Relaxed structures: WO3

In WO3, a fraction x of the W atoms was replaced by Se. Every composition used one cell of 16 atoms with 4 of these sites, and the atoms and the lattice relaxed.

WO3 (R-3c), relaxed in PBEsol (VASP):
{"group": "R-3c", "cell": {"a": 5.377, "c": 13.188}, "sites": [["O", "18e", 0, 0.4821, 0.75], ["W", "6b", 0, 0, 0]]}

W3SeO12 (R-3), relaxed in PBEsol (VASP):
{"group": "R-3", "cell": {"a": 5.078, "c": 25.865}, "sites": [["O", "18f", 0.0017, 0.5858, 0.3766], ["O", "18f", 0.0148, 0.4144, 0.1274], ["Se", "3b", 0, 0, 0.5], ["W", "3a", 0, 0, 0], ["W", "6c", 0, 0, 0.2464]]}

WSeO6 (R-3), relaxed in r2SCAN (VASP):
{"group": "R-3", "cell": {"a": 4.867, "c": 12.683}, "sites": [["O", "18f", 0.0146, 0.6208, 0.2477], ["Se", "3b", 0, 0, 0.5], ["W", "3a", 0, 0, 0]]}

WSeO6 (R-3), relaxed in PBEsol (VASP):
{"group": "R-3", "cell": {"a": 4.883, "c": 12.708}, "sites": [["O", "18f", 0.0134, 0.3925, 0.2481], ["Se", "3b", 0, 0, 0.5], ["W", "3a", 0, 0, 0]]}

WSe3O12 (R-3), relaxed in PBEsol (VASP):
{"group": "R-3", "cell": {"a": 4.782, "c": 25.012}, "sites": [["O", "18f", 0.0014, 0.6427, 0.6261], ["O", "18f", 0.0145, 0.3857, 0.8773], ["Se", "3a", 0, 0, 0], ["Se", "6c", 0, 0, 0.2529], ["W", "3b", 0, 0, 0.5]]}
